Relaxed structures: VWGe2Si2

Films of VWGe2Si2 with (010) faces were cut to different thicknesses. Each has the bulk's composition, and bare surfaces. Indices refer to the conventional cell of the ordered crystal (Cmmm). The in-plane lattice was held at the bulk's, and all atoms relaxed.

The (010) surface of VWGe2Si2 (Cmmm), 4.0 Å film, relaxed in PBE (GPAW):
6
Lattice="4.6176 0 0 0 4.6057 0 0 0 15.6991" pbc="T T F"
Ge 0 0 6.505
Si 2.309 2.303 6.657
W 2.309 0 7.85
V 0 2.303 7.85
Si 2.309 2.303 9.042
Ge 0 0 9.194

The (010) surface of VWGe2Si2 (Cmmm), 8.0 Å film, relaxed in PBE (GPAW):
12
Lattice="4.6176 0 0 0 4.6057 0 0 0 19.7136" pbc="T T F"
Ge 0 0 6.265
Si 2.309 2.303 6.804
W 2.309 0 7.922
V 0 2.303 7.851
Ge 0 0 9.131
Si 2.309 2.303 9.217
Si 2.309 0 10.496
Ge 0 2.303 10.582
W 2.309 2.303 11.791
V 0 0 11.862
Si 2.309 0 12.91
Ge 0 2.303 13.448

The (010) surface of VWGe2Si2 (Cmmm), 12.0 Å film, relaxed in PBE (GPAW):
18
Lattice="4.6176 0 0 0 4.6057 0 0 0 23.728" pbc="T T F"
Ge 0 0 6.26
Si 2.309 2.303 6.785
V 0 2.303 7.833
W 2.309 0 7.923
Ge 0 0 9.117
Si 2.309 2.303 9.192
Ge 0 2.303 10.505
Si 2.309 0 10.567
V 0 0 11.864
W 2.309 2.303 11.864
Si 2.309 0 13.161
Ge 0 2.303 13.223
Si 2.309 2.303 14.536
Ge 0 0 14.611
W 2.309 0 15.805
V 0 2.303 15.895
Si 2.309 2.303 16.943
Ge 0 0 17.468

The (010) surface of VWGe2Si2 (Cmmm), 16.1 Å film, relaxed in PBE (GPAW):
24
Lattice="4.6176 0 0 0 4.6057 0 0 0 27.7424" pbc="T T F"
Ge 0 0 6.245
Si 2.309 2.303 6.789
V 0 2.303 7.835
W 2.309 0 7.915
Ge 0 0 9.111
Si 2.309 2.303 9.196
Ge 0 2.303 10.499
Si 2.309 0 10.56
V 0 0 11.851
W 2.309 2.303 11.865
Si 2.309 0 13.135
Ge 0 2.303 13.213
Ge 0 0 14.53
Si 2.309 2.303 14.608
W 2.309 0 15.877
V 0 2.303 15.892
Ge 0 0 17.244
Si 2.309 2.303 17.183
Si 2.309 0 18.546
Ge 0 2.303 18.631
W 2.309 2.303 19.827
V 0 0 19.907
Si 2.309 0 20.954
Ge 0 2.303 21.498
